Ni3Pt5GeSi7 (Pm)

This crystal was modelled from Ni8GeSi7 (Pm; itself made from NiSi by substitution) by replacing 62.5% of the Ni by Pt in an ordered pattern.

How was it computed?
The geometry is from PBE (420 eV cutoff) under symmetry constraints. Values from the machine-learned potential PET-OMat-S and r2SCAN follow a separate relaxation.

Computing times, on virtual CPUs of a shared Intel Xeon (Granite Rapids) server
Method | k-points | One run
PBE | 6×9×3 | 3.7 min on 2 CPUs
r2SCAN | 6×9×3 | 2.7 min on 4 CPUs
PET-OMat-S | n/a | under 1 s on 1 CPU
One run is the wall time to compute the 16-atom cell from scratch, at fixed geometry with those k-points, plus any analysis of its bands, orbitals and charges, which differs between methods.

The density of states is a broadened average over interpolated bands, and can be 20% or more from the value at the Fermi level itself. The properties listed below are for a state with no moment on Ni.

Where are the atoms?
The crystal is monoclinic (Pm). Its primitive cell in extended XYZ format, in Å:
16
Lattice="5.4823 0.0029 0 0 0 3.5527 0.0017 -11.8589 0" pbc="T T T"
Si 0.9 -2.464 0
Si 1.748 -5.472 1.776
Si 3.827 -0.568 0
Si 4.462 -9.324 1.776
Si 1.071 -8.307 0
Si 1.726 -11.398 1.776
Si 3.694 -6.422 0
Pt 2.676 -4.132 0
Pt 2.717 -1.769 1.776
Pt 2.756 -9.982 0
Pt 0.014 -10.737 0
Pt 5.453 -7.062 1.776
Ni 0.012 -4.876 0
Ni 0.004 -1.134 1.776
Ni 2.731 -7.703 1.776
Ge 4.6 -3.501 1.776

What does the calculation predict?
Formation energy (eV/atom): PBE gives −0.579, PET-OMat-S gives −0.564, r2SCAN gives −0.580
Volume per atom (Å³): PBE gives 14.44, PET-OMat-S gives 14.37, r2SCAN gives 14.12
Bulk modulus (GPa): PET-OMat-S gives 166
Density of states within 0.4 eV of E_F (states/eV per atom): PBE gives 0.30, r2SCAN gives 0.27

It has no band gap in PBE.

What is known of its stability?
At 0 K, PET-OMat-S finds no imaginary vibration in a supercell of 64 atoms.